Tetragonal Pt10Cd2AsP from first principles

Pt10Cd2AsP was derived from Pt5InAs (P4/mmm) by replacing In by Cd, then replacing 50% of the As by P in an ordered pattern.

We optimised the atoms and lattice with plane-wave PBE in VASP, keeping the symmetry. For comparison we relaxed it with the machine-learned potential PET-OMat-S.

Computing times, on virtual CPUs of a shared server
Method | k-points | One run
PBE (VASP) | 5×5×5 | 4.9 min on 1 CPU
PET-OMat-S | n/a | under 1 s on 1 CPU
One run is the wall time to compute the 14-atom cell from scratch, at fixed geometry with those k-points, plus any analysis of its bands, orbitals and charges, which differs between methods.

The density of states is a broadened average over interpolated bands, and can be 20% or more from the value at the Fermi level itself. The orbitals' densities at the program's own Fermi level add up to more than the PBE density of states. Two such values in three are over 10% too low, and some by half. The formation energy's elemental references include orthorhombic P. The k-mesh alone can make changes of about 3% in the density of states, so its trend here is hardly resolved.

The crystal is tetragonal (I4/mmm). Its primitive cell in extended XYZ format, in Å:
14
Lattice="-4.0068 4.0068 0 -4.0068 -4.0068 0 0 -4.0068 7.169" pbc="T T T"
P -4.007 -4.007 3.584
As -4.007 0 3.584
Cd -2.003 -2.003 0
Cd -2.003 2.003 0
Pt -4.007 -2.036 2.108
Pt -4.007 2.036 2.108
Pt -4.007 -2.036 5.061
Pt -4.007 -5.977 5.061
Pt -6.043 0 2.108
Pt -1.97 0 2.108
Pt -2.036 -4.007 5.061
Pt -5.977 -4.007 5.061
Pt -4.007 0 7.143
Pt -4.007 0 0.026

Formation energy (eV/atom): PBE gives −0.285, PET-OMat-S gives −0.290
Volume per atom (Å³): PBE gives 16.44, PET-OMat-S gives 16.44
Bulk modulus (GPa): PET-OMat-S gives 185
Density of states within 0.4 eV of E_F (states/eV per atom): PBE gives 0.42

It has no band gap in PBE, and the states at the Fermi level are mainly Pt d.

At 0 K, PET-OMat-S finds no imaginary vibration in a supercell of 56 atoms. Its PBE energy of mixing from Pt5CdAs and Pt5CdP in the P4/mmm structure is +5 meV/atom.